Tetragonal CaScRh2 from first principles

This crystal was derived from CaYRh2 (P4/mmm) by replacing Y by Sc.

Method
r2SCAN: meta-GGA DFT (our DFT code), gave the structure
PBEsol: plane-wave DFT (our DFT code), relaxed for itself

Computing times, on virtual CPUs of a shared AMD EPYC server
Method | k-points | One run
r2SCAN (our DFT code) | 11×11×5 | 24 s on 1 CPU
PBEsol (our DFT code) | 11×11×5 | 19 s on 1 CPU
r2SCAN+SOC (VASP) | 11×11×5 | not given
OFR2 (VASP) | 11×11×5 | not given
HSE06 (our DFT code) | 9×9×4 | 45 s on 2 CPUs
HSE03+SOC (our DFT code) | 9×9×4 | 83 s on 8 CPUs
PBEsol+DMFT (w2dynamics) | 16×16×8 | not given
One run is the wall time to compute the 4-atom cell from scratch, at fixed geometry with those k-points, plus any analysis of its bands, orbitals and charges, which differs between methods. DMFT's k-points and times are for primitive cells, which can have fewer atoms, and one run covers its bands and all the iterations of its loop.

The plasma energy is the unscreened one, from the bands' slopes on the Fermi surface, which was sampled on a fine grid of its own, and not on the k-mesh. It is not the plasmon's energy, which is shifted by transitions between bands. Among metals that have been measured, Drude fits to optical data mostly come within 10% of such values for simple and noble metals. They are up to about 40% lower for transition metals and their compounds, and lower still for strongly correlated ones. The mean over directions is a root mean square. The resistivity is only the part that phonons cause in a perfect, ordered crystal, by the Boltzmann equation with harmonic phonons and no thermal expansion. In tests, half of 74 compounds measured 1.1 to 2 times r2SCAN's value, or 1.2 to 2.1 times PBEsol's, in part from their defects. A quarter measured more, carbides often several times as much, and a few about a third less than was computed. The mean over directions is the inverse of the mean conductivity, and is near a polycrystal's value.

Structure
The crystal is tetragonal (P4/mmm). Its primitive cell in POSCAR format:
CaScRh2
1.0
3.2562 0 0
0 3.2562 0
0 0 6.8025
Ca Sc Rh
1 1 2
Direct
0 0 0
0 0 0.5
0.5 0.5 0.2799
0.5 0.5 0.7201

Stability
At 0 K, r2SCAN finds no imaginary vibration in a supercell of 128 atoms.

Properties
Method | Formation energy (eV/atom) | Volume per atom (Å³) | Resistivity from phonons at 300 K (mean over directions), in μΩ cm | Drude plasma energy (mean over directions), in eV
r2SCAN | −0.726 | 18.03 | 3.51 | 5.82
PBEsol | −0.643 | 17.57 | 3.68 | 5.71

It has no band gap in r2SCAN. It has none in HSE06 or HSE03+SOC either. Dynamical mean-field theory (PBEsol+DMFT in w2dynamics; U = 4.5 eV and J = 0.67 eV on Rh d) describes the paramagnet at 600 K. Such results depend on U and J. The paramagnet is a Fermi liquid. It has a mass enhancement of 1.1 and no large unscreened d moment.